Monoclinic Cd2Sn4S3Se3 from first principles

This crystal was built from Pb2Sn4S3Se3 (P2/m; itself made from PbSn2Se3 by substitution) by replacing Pb by Cd.

How was it computed?
PBEsol: plane-wave DFT (VASP), gave the structure
PBE0: hybrid DFT (VASP), at the PBEsol geometry
MACE-MPA-0: machine-learned potential, relaxed for itself

Computing times, on virtual CPUs of a shared server
Method | k-points | One run
PBEsol (VASP) | 4×6×3 | 5.6 min on 1 CPU
r2SCAN (VASP) | 4×6×3 | 3.4 min on 4 CPUs
PBE0 (VASP) | 2×4×2 | 7.3 min on 4 CPUs
MACE-MPA-0 | n/a | under 1 s on 1 CPU
One run is the wall time to compute the 12-atom cell from scratch, at fixed geometry with those k-points, plus any analysis of its bands, orbitals and charges, which differs between methods.

A machine-learned potential finds that this structure, once disturbed, distorts and gains at least 14 meV per atom. The formation energy's elemental references include the S8 molecule.

What does the calculation predict?
Property | PBEsol | PBE0 | MACE-MPA-0
Band gap (eV) | 0.00 | 1.02 | n/a
Formation energy (eV/atom) | −0.445 | n/a | −0.437
Volume per atom (Å³) | 23.83 | n/a | 25.12
Bulk modulus (GPa) | n/a | n/a | 54

It has no band gap in PBEsol.

What is known of its stability?
At 0 K, MACE-MPA-0 finds it unstable, with imaginary vibration at the zone centre (down to 47i cm⁻¹).

Where are the atoms?
The crystal is monoclinic (P2/m). Its primitive cell in JSON:
{"lattice_angstrom": [[0.0, 7.0828, 0.0062], [4.09, 0.0, 0.0], [0.0, -0.0016, -9.8721]], "species": ["S", "S", "S", "Se", "Se", "Se", "Sn", "Sn", "Sn", "Sn", "Cd", "Cd"], "fractional": [[0.1623, 0.5, 0.16], [0.8377, 0.5, 0.84], [0.5, 0.5, 0.5], [0.3295, 0.0, 0.854], [0.0, 0.0, 0.5], [0.6705, 0.0, 0.146], [0.1654, 0.5, 0.6736], [0.3344, 0.0, 0.3279], [0.6656, 0.0, 0.6721], [0.8346, 0.5, 0.3264], [0.0, 0.0, 0.0], [0.5, 0.5, 0.0]]}